Relaxed structures: W3Mo5N8

A uniaxial stress strained W3Mo5N8 along [0001]. Positive strain is tensile. The atoms and the rest of the lattice relaxed, so that the only stress is the imposed one.

W3Mo5N8 (P3m1), relaxed in r2SCAN (VASP):
{"group": "P3m1", "cell": {"a": 2.85, "c": 22.973}, "sites": [["Mo", "1a", 0, 0, 0.0006], ["Mo", "1a", 0, 0, 0.124], ["Mo", "1a", 0, 0, 0.5018], ["Mo", "1a", 0, 0, 0.6253], ["Mo", "1a", 0, 0, 0.7488], ["N", "1b", "1/3", "2/3", 0.0641], ["N", "1b", "1/3", "2/3", 0.1853], ["N", "1b", "1/3", "2/3", 0.5652], ["N", "1b", "1/3", "2/3", 0.6853], ["N", "1c", "2/3", "1/3", 0.3162], ["N", "1c", "2/3", "1/3", 0.4344], ["N", "1c", "2/3", "1/3", 0.8161], ["N", "1c", "2/3", "1/3", 0.9334], ["W", "1a", 0, 0, 0.2489], ["W", "1a", 0, 0, 0.3758], ["W", "1a", 0, 0, 0.8747]]}

W3Mo5N8 (P3m1), relaxed in PBEsol (Quantum ESPRESSO):
{"group": "P3m1", "cell": {"a": 2.834, "c": 22.727}, "sites": [["Mo", "1a", 0, 0, 0.0004], ["Mo", "1a", 0, 0, 0.1239], ["Mo", "1a", 0, 0, 0.5018], ["Mo", "1a", 0, 0, 0.6254], ["Mo", "1a", 0, 0, 0.7489], ["N", "1b", "1/3", "2/3", 0.0636], ["N", "1b", "1/3", "2/3", 0.1853], ["N", "1b", "1/3", "2/3", 0.5649], ["N", "1b", "1/3", "2/3", 0.6857], ["N", "1c", "2/3", "1/3", 0.3155], ["N", "1c", "2/3", "1/3", 0.4355], ["N", "1c", "2/3", "1/3", 0.8151], ["N", "1c", "2/3", "1/3", 0.9342], ["W", "1a", 0, 0, 0.249], ["W", "1a", 0, 0, 0.376], ["W", "1a", 0, 0, 0.8747]]}

W3Mo5N8 (P3m1), +0.8% uniaxial strain along [0001], relaxed in r2SCAN (VASP):
{"group": "P3m1", "cell": {"a": 2.845, "c": 23.156}, "sites": [["Mo", "1a", 0, 0, 0.0006], ["Mo", "1a", 0, 0, 0.124], ["Mo", "1a", 0, 0, 0.5019], ["Mo", "1a", 0, 0, 0.6253], ["Mo", "1a", 0, 0, 0.7488], ["N", "1b", "1/3", "2/3", 0.0642], ["N", "1b", "1/3", "2/3", 0.1852], ["N", "1b", "1/3", "2/3", 0.5653], ["N", "1b", "1/3", "2/3", 0.6852], ["N", "1c", "2/3", "1/3", 0.3164], ["N", "1c", "2/3", "1/3", 0.4341], ["N", "1c", "2/3", "1/3", 0.8162], ["N", "1c", "2/3", "1/3", 0.9333], ["W", "1a", 0, 0, 0.2489], ["W", "1a", 0, 0, 0.3758], ["W", "1a", 0, 0, 0.8747]]}

W3Mo5N8 (P3m1), +0.8% uniaxial strain along [0001], relaxed in PBEsol (Quantum ESPRESSO):
{"group": "P3m1", "cell": {"a": 2.828, "c": 22.909}, "sites": [["Mo", "1a", 0, 0, 0.0004], ["Mo", "1a", 0, 0, 0.1239], ["Mo", "1a", 0, 0, 0.5018], ["Mo", "1a", 0, 0, 0.6254], ["Mo", "1a", 0, 0, 0.7489], ["N", "1b", "1/3", "2/3", 0.0636], ["N", "1b", "1/3", "2/3", 0.1853], ["N", "1b", "1/3", "2/3", 0.565], ["N", "1b", "1/3", "2/3", 0.6857], ["N", "1c", "2/3", "1/3", 0.3157], ["N", "1c", "2/3", "1/3", 0.4353], ["N", "1c", "2/3", "1/3", 0.8153], ["N", "1c", "2/3", "1/3", 0.9341], ["W", "1a", 0, 0, 0.249], ["W", "1a", 0, 0, 0.376], ["W", "1a", 0, 0, 0.8747]]}

W3Mo5N8 (P3m1), +1.6% uniaxial strain along [0001], relaxed in r2SCAN (VASP):
{"group": "P3m1", "cell": {"a": 2.84, "c": 23.34}, "sites": [["Mo", "1a", 0, 0, 0.0006], ["Mo", "1a", 0, 0, 0.124], ["Mo", "1a", 0, 0, 0.502], ["Mo", "1a", 0, 0, 0.6253], ["Mo", "1a", 0, 0, 0.7487], ["N", "1b", "1/3", "2/3", 0.0643], ["N", "1b", "1/3", "2/3", 0.1852], ["N", "1b", "1/3", "2/3", 0.5653], ["N", "1b", "1/3", "2/3", 0.6851], ["N", "1c", "2/3", "1/3", 0.3166], ["N", "1c", "2/3", "1/3", 0.4339], ["N", "1c", "2/3", "1/3", 0.8164], ["N", "1c", "2/3", "1/3", 0.9331], ["W", "1a", 0, 0, 0.2488], ["W", "1a", 0, 0, 0.3758], ["W", "1a", 0, 0, 0.8747]]}

W3Mo5N8 (P3m1), +1.6% uniaxial strain along [0001], relaxed in PBEsol (Quantum ESPRESSO):
{"group": "P3m1", "cell": {"a": 2.823, "c": 23.09}, "sites": [["Mo", "1a", 0, 0, 0.0004], ["Mo", "1a", 0, 0, 0.1239], ["Mo", "1a", 0, 0, 0.5019], ["Mo", "1a", 0, 0, 0.6254], ["Mo", "1a", 0, 0, 0.7489], ["N", "1b", "1/3", "2/3", 0.0636], ["N", "1b", "1/3", "2/3", 0.1853], ["N", "1b", "1/3", "2/3", 0.565], ["N", "1b", "1/3", "2/3", 0.6857], ["N", "1c", "2/3", "1/3", 0.3158], ["N", "1c", "2/3", "1/3", 0.4352], ["N", "1c", "2/3", "1/3", 0.8154], ["N", "1c", "2/3", "1/3", 0.9339], ["W", "1a", 0, 0, 0.249], ["W", "1a", 0, 0, 0.376], ["W", "1a", 0, 0, 0.8747]]}

W3Mo5N8 (P3m1), +2.4% uniaxial strain along [0001], relaxed in r2SCAN (VASP):
{"group": "P3m1", "cell": {"a": 2.835, "c": 23.524}, "sites": [["Mo", "1a", 0, 0, 0.0007], ["Mo", "1a", 0, 0, 0.124], ["Mo", "1a", 0, 0, 0.502], ["Mo", "1a", 0, 0, 0.6253], ["Mo", "1a", 0, 0, 0.7487], ["N", "1b", "1/3", "2/3", 0.0644], ["N", "1b", "1/3", "2/3", 0.1852], ["N", "1b", "1/3", "2/3", 0.5654], ["N", "1b", "1/3", "2/3", 0.6851], ["N", "1c", "2/3", "1/3", 0.3168], ["N", "1c", "2/3", "1/3", 0.4337], ["N", "1c", "2/3", "1/3", 0.8166], ["N", "1c", "2/3", "1/3", 0.9329], ["W", "1a", 0, 0, 0.2487], ["W", "1a", 0, 0, 0.3758], ["W", "1a", 0, 0, 0.8747]]}

W3Mo5N8 (P3m1), +2.4% uniaxial strain along [0001], relaxed in PBEsol (Quantum ESPRESSO):
{"group": "P3m1", "cell": {"a": 2.818, "c": 23.272}, "sites": [["Mo", "1a", 0, 0, 0.0005], ["Mo", "1a", 0, 0, 0.1239], ["Mo", "1a", 0, 0, 0.502], ["Mo", "1a", 0, 0, 0.6254], ["Mo", "1a", 0, 0, 0.7488], ["N", "1b", "1/3", "2/3", 0.0637], ["N", "1b", "1/3", "2/3", 0.1853], ["N", "1b", "1/3", "2/3", 0.565], ["N", "1b", "1/3", "2/3", 0.6856], ["N", "1c", "2/3", "1/3", 0.316], ["N", "1c", "2/3", "1/3", 0.435], ["N", "1c", "2/3", "1/3", 0.8156], ["N", "1c", "2/3", "1/3", 0.9338], ["W", "1a", 0, 0, 0.249], ["W", "1a", 0, 0, 0.376], ["W", "1a", 0, 0, 0.8747]]}

W3Mo5N8 (P3m1), +2.4% uniaxial strain along [0001], other dimensions held, relaxed in r2SCAN (VASP):
{"group": "P3m1", "cell": {"a": 2.85, "c": 23.524}, "sites": [["Mo", "1a", 0, 0, 0.0007], ["Mo", "1a", 0, 0, 0.124], ["Mo", "1a", 0, 0, 0.5021], ["Mo", "1a", 0, 0, 0.6253], ["Mo", "1a", 0, 0, 0.7486], ["N", "1b", "1/3", "2/3", 0.0644], ["N", "1b", "1/3", "2/3", 0.1852], ["N", "1b", "1/3", "2/3", 0.5654], ["N", "1b", "1/3", "2/3", 0.6851], ["N", "1c", "2/3", "1/3", 0.3169], ["N", "1c", "2/3", "1/3", 0.4336], ["N", "1c", "2/3", "1/3", 0.8167], ["N", "1c", "2/3", "1/3", 0.9328], ["W", "1a", 0, 0, 0.2487], ["W", "1a", 0, 0, 0.3757], ["W", "1a", 0, 0, 0.8747]]}

W3Mo5N8 (P3m1), +2.4% uniaxial strain along [0001], other dimensions held, relaxed in PBEsol (Quantum ESPRESSO):
{"group": "P3m1", "cell": {"a": 2.834, "c": 23.272}, "sites": [["Mo", "1a", 0, 0, 0.0006], ["Mo", "1a", 0, 0, 0.1239], ["Mo", "1a", 0, 0, 0.502], ["Mo", "1a", 0, 0, 0.6254], ["Mo", "1a", 0, 0, 0.7487], ["N", "1b", "1/3", "2/3", 0.0637], ["N", "1b", "1/3", "2/3", 0.1853], ["N", "1b", "1/3", "2/3", 0.565], ["N", "1b", "1/3", "2/3", 0.6856], ["N", "1c", "2/3", "1/3", 0.3161], ["N", "1c", "2/3", "1/3", 0.4348], ["N", "1c", "2/3", "1/3", 0.8157], ["N", "1c", "2/3", "1/3", 0.9337], ["W", "1a", 0, 0, 0.2489], ["W", "1a", 0, 0, 0.376], ["W", "1a", 0, 0, 0.8747]]}
